Relaxed structures: TiMo3CN3

The amount of B in TiMo3CN3 was varied, by putting it in place of one N atom (site 2 of 6) in cells of 48 and 16 atoms. In each cell the atoms and the lattice relaxed.

B substituting for N (site 2 of 6) in TiMo3CN3 (P3m1), 5.56% B, relaxed in r2SCAN (VASP):
{"group": "P31m", "cell": {"a": 5.008, "c": 22.467}, "sites": [["B", "1a", 0, 0, 0.3101], ["C", "1a", 0, 0, 0.4341], ["C", "1a", 0, 0, 0.9375], ["C", "2b", "1/3", "2/3", 0.436], ["C", "2b", "1/3", "2/3", 0.9376], ["Mo", "3c", 0, 0.3306, 0.495], ["Mo", "3c", 0, 0.3331, 0.0009], ["Mo", "3c", 0, 0.3332, 0.8765], ["Mo", "3c", 0, 0.3333, 0.1281], ["Mo", "3c", 0, 0.3334, 0.6235], ["Mo", "3c", 0, 0.3338, 0.7498], ["N", "1a", 0, 0, 0.8145], ["N", "2b", "1/3", "2/3", 0.3082], ["N", "2b", "1/3", "2/3", 0.8145], ["N", "3c", 0, 0.666, 0.1888], ["N", "3c", 0, 0.6664, 0.6841], ["N", "3c", 0, 0.6664, 0.5648], ["N", "3c", 0, 0.6664, 0.0686], ["Ti", "3c", 0, 0.3369, 0.252], ["Ti", "3c", 0, 0.3443, 0.3717]]}

B substituting for N (site 2 of 6) in TiMo3CN3 (P3m1), 5.56% B, relaxed in PBE (Quantum ESPRESSO):
{"group": "P31m", "cell": {"a": 5.012, "c": 22.515}, "sites": [["B", "1a", 0, 0, 0.6898], ["C", "1a", 0, 0, 0.0626], ["C", "1a", 0, 0, 0.5651], ["C", "2b", "1/3", "2/3", 0.0625], ["C", "2b", "1/3", "2/3", 0.5634], ["Mo", "3c", 0, 0.3312, 0.5044], ["Mo", "3c", 0, 0.3332, 0.9994], ["Mo", "3c", 0, 0.3333, 0.1238], ["Mo", "3c", 0, 0.3333, 0.8724], ["Mo", "3c", 0, 0.3334, 0.3762], ["Mo", "3c", 0, 0.3336, 0.2502], ["N", "1a", 0, 0, 0.1857], ["N", "2b", "1/3", "2/3", 0.1857], ["N", "2b", "1/3", "2/3", 0.6912], ["N", "3c", 0, 0.666, 0.812], ["N", "3c", 0, 0.6664, 0.3152], ["N", "3c", 0, 0.6665, 0.932], ["N", "3c", 0, 0.6665, 0.4349], ["Ti", "3c", 0, 0.3386, 0.7484], ["Ti", "3c", 0, 0.3444, 0.6281]]}

B substituting for N (site 2 of 6) in TiMo3CN3 (P3m1), 16.7% B, relaxed in r2SCAN (VASP):
16
Lattice="0 -2.4923 1.4389 0 2.4923 1.4389 -23.0836 0 0" pbc="T T T"
C -21.568 0 0
N -18.801 0 0
C -10.251 0 0
B -7.153 0 0
N -15.87 -0.831 1.439
N -13.178 -0.831 1.439
N -4.165 -0.831 1.439
N -1.433 -0.831 1.439
Mo -22.998 0.831 1.439
Mo -20.194 0.831 1.439
Mo -17.344 0.831 1.439
Mo -14.5 0.831 1.439
Mo -11.607 0.831 1.439
Ti -8.839 0.831 1.439
Ti -5.535 0.831 1.439
Mo -2.773 0.831 1.439

B substituting for N (site 2 of 6) in TiMo3CN3 (P3m1), 16.7% B, relaxed in PBE (Quantum ESPRESSO):
16
Lattice="0 -2.4946 1.4402 0 2.4946 1.4402 -23.1183 0 0" pbc="T T T"
C -21.6 0 0
N -18.826 0 0
C -10.277 0 0
B -7.166 0 0
N -15.907 -0.832 1.44
N -13.202 -0.832 1.44
N -4.158 -0.832 1.44
N -1.424 -0.832 1.44
Mo -23.028 0.832 1.44
Mo -20.22 0.832 1.44
Mo -17.37 0.832 1.44
Mo -14.527 0.832 1.44
Mo -11.634 0.832 1.44
Ti -8.857 0.832 1.44
Ti -5.54 0.832 1.44
Mo -2.77 0.832 1.44
